Relaxed structures: AlTaO4

One point defect at a time was put into AlTaO4: O vacancy (next to 2 Al and 1 Ta); Ta-on-Al antisite. The perfect cell has 36 atoms. Its lattice was held, and the atoms relaxed.

A neutral O vacancy (next to 2 Al and 1 Ta) in AlTaO4 (I41md), 36-atom cell, spin-polarized, relaxed in PBE (VASP):
35
Lattice="0 6.5341 0 6.5341 0 0 3.267 -3.267 -8.9406" pbc="T T T"
O 4.54 -3.209 -8.875
Al 6.534 -3.229 -8.913
O 8.528 -3.209 -8.875
O 6.534 -1.964 -7.503
O 6.534 2.015 -7.544
Al 3.267 3.522 -7.454
Ta 6.534 0.037 -7.367
O 3.267 -1.139 -7.325
O 4.515 3.24 -6.08
O 8.553 3.24 -6.08
O 5.21 0.03 -5.934
O 7.859 0.03 -5.934
Ta 6.534 3.275 -5.921
Al 3.267 -0.128 -5.791
O 3.267 -1.331 -4.457
Al 6.534 0.022 -4.457
O 3.267 1.225 -4.543
O 6.534 1.971 -4.474
O 6.534 4.585 -4.476
Ta 3.267 3.2 -4.398
Al 6.534 3.267 -3.051
O 1.275 0 -3.043
O 5.259 0 -3.043
O 1.969 3.247 -2.955
O 4.565 3.247 -2.955
Ta 3.267 -0.006 -2.854
O 6.534 1.975 -1.677
O 6.534 4.491 -1.595
Al 3.267 3.275 -1.478
Ta 6.534 -0.114 -1.439
O 3.267 1.314 -1.427
O 3.267 5.229 -1.422
Ta 6.534 3.053 -0.079
O 1.973 3.271 -0.037
O 4.562 3.271 -0.037

A neutral Ta-on-Al antisite in AlTaO4 (I41md), 36-atom cell, relaxed in PBE (VASP):
36
Lattice="0 6.5341 0 6.5341 0 0 3.267 -3.267 -8.9406" pbc="T T T"
Al 6.534 3.267 -8.931
Ta 3.267 3.267 -7.61
O 6.534 -1.992 -7.485
O 6.534 1.992 -7.485
O 3.267 -1.268 -7.398
O 3.267 1.268 -7.398
Ta 6.534 0 -7.346
O 4.556 3.267 -5.96
O 8.513 3.267 -5.96
Al 3.267 0 -5.902
O 5.222 0 -5.938
O 7.847 0 -5.938
Ta 6.534 3.267 -5.876
O 3.267 -1.28 -4.529
O 3.267 1.28 -4.529
Al 6.534 0 -4.443
O 6.534 1.966 -4.442
Ta 3.267 3.267 -4.355
O 6.534 4.568 -4.442
O 1.277 0 -3.084
O 5.257 0 -3.084
Al 6.534 3.267 -3
Ta 3.267 0 -2.877
O 1.954 3.267 -2.937
O 4.58 3.267 -2.937
O 6.534 2 -1.557
O 6.534 4.534 -1.557
O 3.267 1.334 -1.488
Al 3.267 3.267 -1.462
O 3.267 5.2 -1.488
Ta 6.534 0 -1.447
O 1.466 0 -0.035
O 5.068 0 -0.035
O 1.988 3.267 -0.04
O 4.547 3.267 -0.04
Ta 6.534 3.267 -0.017
